Relaxed structures: Ta4Ru3Al

In Ta4Ru3Al, every Ta atom was replaced by Ti, Nb or Mo. Each began in the structure of Ta4Ru3Al, and the atoms and the lattice relaxed within its symmetry.

Ta4Ru3Al (P4/mmm), relaxed in AM05 (VASP):
{"group": "P4/mmm", "cell": {"a": 2.985, "c": 14.164}, "sites": [["Al", "1b", 0, 0, 0.5], ["Ru", "1a", 0, 0, 0], ["Ru", "2g", 0, 0, 0.2331], ["Ta", "2h", 0.5, 0.5, 0.1201], ["Ta", "2h", 0.5, 0.5, 0.3611]]}

Ta4Ru3Al (P4/mmm), relaxed in SCAN+rVV10 (VASP):
{"group": "P4/mmm", "cell": {"a": 2.981, "c": 14.217}, "sites": [["Al", "1b", 0, 0, 0.5], ["Ru", "1a", 0, 0, 0], ["Ru", "2g", 0, 0, 0.2319], ["Ta", "2h", 0.5, 0.5, 0.1204], ["Ta", "2h", 0.5, 0.5, 0.3614]]}

Ta4Ru3Al (P4/mmm), relaxed in HSE06 (our DFT code):
{"group": "P4/mmm", "cell": {"a": 3.025, "c": 14.067}, "sites": [["Al", "1b", 0, 0, 0.5], ["Ru", "1a", 0, 0, 0], ["Ru", "2g", 0, 0, 0.2237], ["Ta", "2h", 0.5, 0.5, 0.1199], ["Ta", "2h", 0.5, 0.5, 0.3625]]}

Ta4Ru3Al (P4/mmm), relaxed in HISS (our DFT code):
{"group": "P4/mmm", "cell": {"a": 3.023, "c": 14.034}, "sites": [["Al", "1b", 0, 0, 0.5], ["Ru", "1a", 0, 0, 0], ["Ru", "2g", 0, 0, 0.2218], ["Ta", "2h", 0.5, 0.5, 0.1197], ["Ta", "2h", 0.5, 0.5, 0.362]]}

Ta4Ru3Al (P4/mmm), relaxed in LDA (SIESTA):
{"group": "P4/mmm", "cell": {"a": 2.966, "c": 14.1}, "sites": [["Al", "1b", 0, 0, 0.5], ["Ru", "1a", 0, 0, 0], ["Ru", "2g", 0, 0, 0.2355], ["Ta", "2h", 0.5, 0.5, 0.1207], ["Ta", "2h", 0.5, 0.5, 0.3623]]}

Ti4Ru3Al (P4/mmm), relaxed in AM05 (VASP):
{"group": "P4/mmm", "cell": {"a": 3.064, "c": 12.303}, "sites": [["Al", "1b", 0, 0, 0.5], ["Ru", "1a", 0, 0, 0], ["Ru", "2g", 0, 0, 0.2466], ["Ti", "2h", 0.5, 0.5, 0.1219], ["Ti", "2h", 0.5, 0.5, 0.3642]]}

Ti4Ru3Al (P4/mmm), relaxed in r2SCAN (our DFT code):
{"group": "P4/mmm", "cell": {"a": 3.094, "c": 12.335}, "sites": [["Al", "1b", 0, 0, 0.5], ["Ru", "1a", 0, 0, 0], ["Ru", "2g", 0, 0, 0.2482], ["Ti", "2h", 0.5, 0.5, 0.1223], ["Ti", "2h", 0.5, 0.5, 0.3656]]}

Ti4Ru3Al (P4/mmm), relaxed in HSE06 (our DFT code):
{"group": "P4/mmm", "cell": {"a": 3.089, "c": 12.219}, "sites": [["Al", "1b", 0, 0, 0.5], ["Ru", "1a", 0, 0, 0], ["Ru", "2g", 0, 0, 0.2495], ["Ti", "2h", 0.5, 0.5, 0.1228], ["Ti", "2h", 0.5, 0.5, 0.3673]]}

Ti4Ru3Al (P4/mmm), relaxed in HISS (our DFT code):
{"group": "P4/mmm", "cell": {"a": 3.088, "c": 12.122}, "sites": [["Al", "1b", 0, 0, 0.5], ["Ru", "1a", 0, 0, 0], ["Ru", "2g", 0, 0, 0.2505], ["Ti", "2h", 0.5, 0.5, 0.1235], ["Ti", "2h", 0.5, 0.5, 0.3691]]}

Nb4Ru3Al (P4/mmm), relaxed in AM05 (VASP):
{"group": "P4/mmm", "cell": {"a": 2.985, "c": 14.227}, "sites": [["Al", "1b", 0, 0, 0.5], ["Nb", "2h", 0.5, 0.5, 0.1205], ["Nb", "2h", 0.5, 0.5, 0.3624], ["Ru", "1a", 0, 0, 0], ["Ru", "2g", 0, 0, 0.235]]}

Nb4Ru3Al (P4/mmm), relaxed in r2SCAN (our DFT code):
{"group": "P4/mmm", "cell": {"a": 3.016, "c": 14.215}, "sites": [["Al", "1b", 0, 0, 0.5], ["Nb", "2h", 0.5, 0.5, 0.1198], ["Nb", "2h", 0.5, 0.5, 0.3622], ["Ru", "1a", 0, 0, 0], ["Ru", "2g", 0, 0, 0.2298]]}

Nb4Ru3Al (P4/mmm), relaxed in HSE06 (our DFT code):
{"group": "P4/mmm", "cell": {"a": 3.025, "c": 14.029}, "sites": [["Al", "1b", 0, 0, 0.5], ["Nb", "2h", 0.5, 0.5, 0.1199], ["Nb", "2h", 0.5, 0.5, 0.3627], ["Ru", "1a", 0, 0, 0], ["Ru", "2g", 0, 0, 0.2239]]}

Nb4Ru3Al (P4/mmm), relaxed in HISS (our DFT code):
{"group": "P4/mmm", "cell": {"a": 3.021, "c": 14.018}, "sites": [["Al", "1b", 0, 0, 0.5], ["Nb", "2h", 0.5, 0.5, 0.1196], ["Nb", "2h", 0.5, 0.5, 0.3623], ["Ru", "1a", 0, 0, 0], ["Ru", "2g", 0, 0, 0.2222]]}

Mo4Ru3Al (P4/mmm), relaxed in AM05 (VASP):
{"group": "P4/mmm", "cell": {"a": 2.757, "c": 15.137}, "sites": [["Al", "1b", 0, 0, 0.5], ["Mo", "2h", 0.5, 0.5, 0.1249], ["Mo", "2h", 0.5, 0.5, 0.3699], ["Ru", "1a", 0, 0, 0], ["Ru", "2g", 0, 0, 0.2503]]}

Mo4Ru3Al (P4/mmm), relaxed in r2SCAN (our DFT code):
{"group": "P4/mmm", "cell": {"a": 2.78, "c": 15.215}, "sites": [["Al", "1b", 0, 0, 0.5], ["Mo", "2h", 0.5, 0.5, 0.1252], ["Mo", "2h", 0.5, 0.5, 0.3706], ["Ru", "1a", 0, 0, 0], ["Ru", "2g", 0, 0, 0.2506]]}

Mo4Ru3Al (P4/mmm), relaxed in SCAN+rVV10 (VASP):
{"group": "P4/mmm", "cell": {"a": 2.769, "c": 15.156}, "sites": [["Al", "1b", 0, 0, 0.5], ["Mo", "2h", 0.5, 0.5, 0.1259], ["Mo", "2h", 0.5, 0.5, 0.3712], ["Ru", "1a", 0, 0, 0], ["Ru", "2g", 0, 0, 0.2508]]}

Mo4Ru3Al (P4/mmm), relaxed in HSE06 (our DFT code):
{"group": "P4/mmm", "cell": {"a": 2.766, "c": 15.14}, "sites": [["Al", "1b", 0, 0, 0.5], ["Mo", "2h", 0.5, 0.5, 0.1249], ["Mo", "2h", 0.5, 0.5, 0.3688], ["Ru", "1a", 0, 0, 0], ["Ru", "2g", 0, 0, 0.2501]]}

Mo4Ru3Al (P4/mmm), relaxed in HISS (our DFT code):
{"group": "P4/mmm", "cell": {"a": 2.771, "c": 14.966}, "sites": [["Al", "1b", 0, 0, 0.5], ["Mo", "2h", 0.5, 0.5, 0.1242], ["Mo", "2h", 0.5, 0.5, 0.3684], ["Ru", "1a", 0, 0, 0], ["Ru", "2g", 0, 0, 0.2489]]}

Mo4Ru3Al (P4/mmm), relaxed in LDA (SIESTA):
{"group": "P4/mmm", "cell": {"a": 2.753, "c": 15.094}, "sites": [["Al", "1b", 0, 0, 0.5], ["Mo", "2h", 0.5, 0.5, 0.125], ["Mo", "2h", 0.5, 0.5, 0.3709], ["Ru", "1a", 0, 0, 0], ["Ru", "2g", 0, 0, 0.2509]]}

Mo4Ru3Al (P4/mmm), held on the lattice of Ta4Ru3Al, relaxed in PBEsol (our DFT code):
{"group": "P4/mmm", "cell": {"a": 2.988, "c": 14.2}, "sites": [["Al", "1b", 0, 0, 0.5], ["Mo", "2h", 0.5, 0.5, 0.1239], ["Mo", "2h", 0.5, 0.5, 0.3699], ["Ru", "1a", 0, 0, 0], ["Ru", "2g", 0, 0, 0.2609]]}

Mo4Ru3Al (P4/mmm), held on the lattice of Ta4Ru3Al, relaxed in AM05 (VASP):
{"group": "P4/mmm", "cell": {"a": 2.985, "c": 14.166}, "sites": [["Al", "1b", 0, 0, 0.5], ["Mo", "2h", 0.5, 0.5, 0.1237], ["Mo", "2h", 0.5, 0.5, 0.3695], ["Ru", "1a", 0, 0, 0], ["Ru", "2g", 0, 0, 0.2616]]}

Mo4Ru3Al (P4/mmm), held on the lattice of Ta4Ru3Al, relaxed in r2SCAN (our DFT code):
{"group": "P4/mmm", "cell": {"a": 3.013, "c": 14.201}, "sites": [["Al", "1b", 0, 0, 0.5], ["Mo", "2h", 0.5, 0.5, 0.1242], ["Mo", "2h", 0.5, 0.5, 0.371], ["Ru", "1a", 0, 0, 0], ["Ru", "2g", 0, 0, 0.2643]]}

Mo4Ru3Al (P4/mmm), held on the lattice of Ta4Ru3Al, relaxed in HSE06 (our DFT code):
{"group": "P4/mmm", "cell": {"a": 3.025, "c": 14.073}, "sites": [["Al", "1b", 0, 0, 0.5], ["Mo", "2h", 0.5, 0.5, 0.1245], ["Mo", "2h", 0.5, 0.5, 0.3709], ["Ru", "1a", 0, 0, 0], ["Ru", "2g", 0, 0, 0.2688]]}

Mo4Ru3Al (P4/mmm), held on the lattice of Ta4Ru3Al, relaxed in HISS (our DFT code):
{"group": "P4/mmm", "cell": {"a": 3.023, "c": 14.035}, "sites": [["Al", "1b", 0, 0, 0.5], ["Mo", "2h", 0.5, 0.5, 0.1246], ["Mo", "2h", 0.5, 0.5, 0.3709], ["Ru", "1a", 0, 0, 0], ["Ru", "2g", 0, 0, 0.27]]}
